Cs4Ba3SrBi4 (I-42m)

Cs4Ba3SrBi4 was modelled from CsSrBi (P4/nmm) by replacing 75% of the Sr by Ba in an ordered pattern.

The DFT code relaxed the cell in HSE06, with the DFT code's soft PAW datasets, plane waves to 420 eV, Gaussian smearing of 0.02 eV. A copy was also relaxed with r2SCAN, the hybrid PBE0+SOC and the machine-learned potential PET-OMAD-S.

Computing times, on virtual CPUs of a shared AMD EPYC server
Method | k-points | One run
HSE06 | 4×4×4 | 90 s on 8 CPUs
r2SCAN | 4×4×4 | 90 s on 2 CPUs
PBE0+SOC | 2×2×2 | 2.3 min on 6 CPUs
PET-OMAD-S | n/a | under 1 s on 1 CPU
One run is the wall time to compute the 12-atom cell from scratch, at fixed geometry with those k-points, plus any analysis of its bands, orbitals and charges, which differs between methods. Semilocal runs correct the energies, forces and stresses of PBE0+SOC for a coarse k-mesh, and a single run's time leaves them out.

PBE0 is a global hybrid on PBE. PBE0 typically makes a semiconductor's gap 0.5 eV too wide.

Band gap (eV): HSE06 gives 1.07, r2SCAN gives 1.01, PBE0+SOC gives 1.26
Formation energy (eV/atom): HSE06 gives −0.820, r2SCAN gives −0.897, PET-OMAD-S gives −0.709
Volume per atom (Å³): HSE06 gives 54.70, r2SCAN gives 54.53, PBE0+SOC gives 54.73, PET-OMAD-S gives 52.17
Bulk modulus (GPa): PBE0+SOC gives 12, PET-OMAD-S gives 12
Harmonic-mean electron mass (m_e): r2SCAN gives 0.226
Shear modulus (GPa): PBE0+SOC gives 5, PET-OMAD-S gives 5
Debye temperature from elasticity (K): PBE0+SOC gives 92, PET-OMAD-S gives 93

In HSE06 the gap is nearly direct in this ordered cell. PBEsol in a DFT program disagrees on the band gap, giving 0.58 eV.

At 0 K, HSE06 finds no imaginary vibration at the zone centre, though PBEsol in a DFT program finds a vibration that is very soft or unstable.

The crystal is tetragonal, I-42m (No. 121), with a = 8.512 Å, c = 18.121 Å. Its sites are Ba 4c (0, 1/2, 0), 2a (0, 0, 0); Sr 2b (0, 0, 1/2); Cs 8i (0.264, 0.264, 0.1869); Bi 8i (0.244, 0.244, 0.4001).